Relaxed structures: PbO2

In PbO2, every O atom was replaced by S or Se. Each began in the structure of PbO2, and the atoms and the lattice relaxed within its symmetry.

PbO2 (P42/mnm), relaxed in r2SCAN+SOC (VASP):
{"group": "P4_2/mnm", "cell": {"a": 5.011, "c": 3.408}, "sites": [["O", "4f", 0.1927, 0.8073, 0.5], ["Pb", "2a", 0, 0, 0]]}

PbS2 (P42/mnm), unstable to distortion according to a learned potential, relaxed in r2SCAN (our DFT code):
{"group": "P4_2/mnm", "cell": {"a": 6.381, "c": 3.933}, "sites": [["Pb", "2a", 0, 0, 0], ["S", "4f", 0.1932, 0.8068, 0.5]]}

PbS2 (P42/mnm), unstable to distortion according to a learned potential, relaxed in LDA (VASP):
{"group": "P4_2/mnm", "cell": {"a": 6.209, "c": 3.972}, "sites": [["Pb", "2a", 0, 0, 0], ["S", "4f", 0.1958, 0.8042, 0.5]]}

PbS2 (P42/mnm), unstable to distortion according to a learned potential, relaxed in vdW-DF3-opt2 (Quantum ESPRESSO):
{"group": "P4_2/mnm", "cell": {"a": 6.301, "c": 4.052}, "sites": [["Pb", "2a", 0, 0, 0], ["S", "4f", 0.1958, 0.8042, 0.5]]}

PbS2 (P42/mnm), unstable to distortion according to a learned potential, relaxed in r2SCAN+SOC (VASP):
{"group": "P4_2/mnm", "cell": {"a": 6.373, "c": 3.942}, "sites": [["Pb", "2a", 0, 0, 0], ["S", "4f", 0.1939, 0.8061, 0.5]]}

PbS2 (P42/mnm), unstable to distortion according to a learned potential, relaxed in HSE06 (our DFT code):
{"group": "P4_2/mnm", "cell": {"a": 6.409, "c": 3.864}, "sites": [["Pb", "2a", 0, 0, 0], ["S", "4f", 0.1907, 0.8093, 0.5]]}

PbSe2 (P42/mnm), unstable to distortion according to a learned potential, relaxed in r2SCAN (our DFT code):
{"group": "P4_2/mnm", "cell": {"a": 6.632, "c": 4.225}, "sites": [["Pb", "2a", 0, 0, 0], ["Se", "4f", 0.1965, 0.8035, 0.5]]}

PbSe2 (P42/mnm), unstable to distortion according to a learned potential, relaxed in PBEsol (GPAW):
{"group": "P4_2/mnm", "cell": {"a": 6.539, "c": 4.241}, "sites": [["Pb", "2a", 0, 0, 0], ["Se", "4f", 0.197, 0.803, 0.5]]}

PbSe2 (P42/mnm), unstable to distortion according to a learned potential, relaxed in LDA (VASP):
{"group": "P4_2/mnm", "cell": {"a": 6.481, "c": 4.229}, "sites": [["Pb", "2a", 0, 0, 0], ["Se", "4f", 0.1973, 0.8027, 0.5]]}

PbSe2 (P42/mnm), unstable to distortion according to a learned potential, relaxed in vdW-DF3-opt2 (Quantum ESPRESSO):
{"group": "P4_2/mnm", "cell": {"a": 6.602, "c": 4.298}, "sites": [["Pb", "2a", 0, 0, 0], ["Se", "4f", 0.1975, 0.8025, 0.5]]}

PbSe2 (P42/mnm), unstable to distortion according to a learned potential, relaxed in r2SCAN+SOC (VASP):
{"group": "P4_2/mnm", "cell": {"a": 6.634, "c": 4.224}, "sites": [["Pb", "2a", 0, 0, 0], ["Se", "4f", 0.1967, 0.8033, 0.5]]}

PbSe2 (P42/mnm), unstable to distortion according to a learned potential, relaxed in HSE06 (our DFT code):
{"group": "P4_2/mnm", "cell": {"a": 6.685, "c": 4.117}, "sites": [["Pb", "2a", 0, 0, 0], ["Se", "4f", 0.1936, 0.8064, 0.5]]}

PbSe2 (P42/mnm), unstable to distortion according to a learned potential, relaxed in HISS (our DFT code):
{"group": "P4_2/mnm", "cell": {"a": 6.646, "c": 4.072}, "sites": [["Pb", "2a", 0, 0, 0], ["Se", "4f", 0.1929, 0.8071, 0.5]]}
